CsNa2CuS2 (I4/mmm)

The starting structure is a calculated one, made by putting other elements into a structure from the Materials Project or the Crystallography Open Database and relaxing it with the learned potential PET-OMat.

How was it computed?
PBEsol: plane-wave DFT (VASP), gave the structure
HSE06: hybrid DFT (Quantum ESPRESSO), at the PBEsol geometry
SevenNet-0: machine-learned potential, relaxed for itself

Computing times, on virtual CPUs of a shared Intel Xeon server
Method | k-points | One run
PBEsol (VASP) | 6×6×6 | not given
r2SCAN (GPAW) | 6×6×6 | 3.3 min on 6 CPUs
OFR2 (VASP) | 6×6×6 | not given
HSE12 (VASP) | 3×3×3 | not given
HSE06 (Quantum ESPRESSO) | 3×3×3 | not given
SevenNet-0 | n/a | under 1 s on 1 CPU
One run is the wall time to compute the 6-atom cell from scratch, at fixed geometry with those k-points, plus any analysis of its bands, orbitals and charges, which differs between methods.

The HSE06 k-mesh misses a band edge, which was reached by a step of 0.09 eV along the PBEsol bands. The formation energy's elemental references include the S8 molecule.

Where are the atoms?
data_CsNa2CuS2
_symmetry_space_group_name_H-M 'I4/mmm'
_symmetry_Int_Tables_number 139
_cell_length_a 4.926
_cell_length_b 4.926
_cell_length_c 13.522
_cell_angle_alpha 90
_cell_angle_beta 90
_cell_angle_gamma 90
loop_
_atom_site_label
_atom_site_fract_x
_atom_site_fract_y
_atom_site_fract_z
Na1 0 0.5 0.25
S1 0 0 0.3447
Cu1 0 0 0.5
Cs1 0 0 0

Na has 4 S at 2.78 Å.

What does the calculation predict?
Property | Method and value
Band gap (eV) | PBEsol gives 1.99, HSE06 gives 3.21
Formation energy (eV/atom) | PBEsol gives −0.904, SevenNet-0 gives −0.918
Volume per atom (Å³) | PBEsol gives 27.35, SevenNet-0 gives 28.25
Harmonic-mean electron mass (m_e) | PBEsol gives 0.343
Harmonic-mean hole mass (m_e) | PBEsol gives 1.67
Mean electronic permittivity | PBEsol gives 3.85

In PBEsol the gap is indirect; the valence edge is mainly Cu d and S p; the conduction edge is mainly S s, Cu d and Na s.

What is known of its stability?
At 0 K, PBEsol finds almost no stiffness against one strain.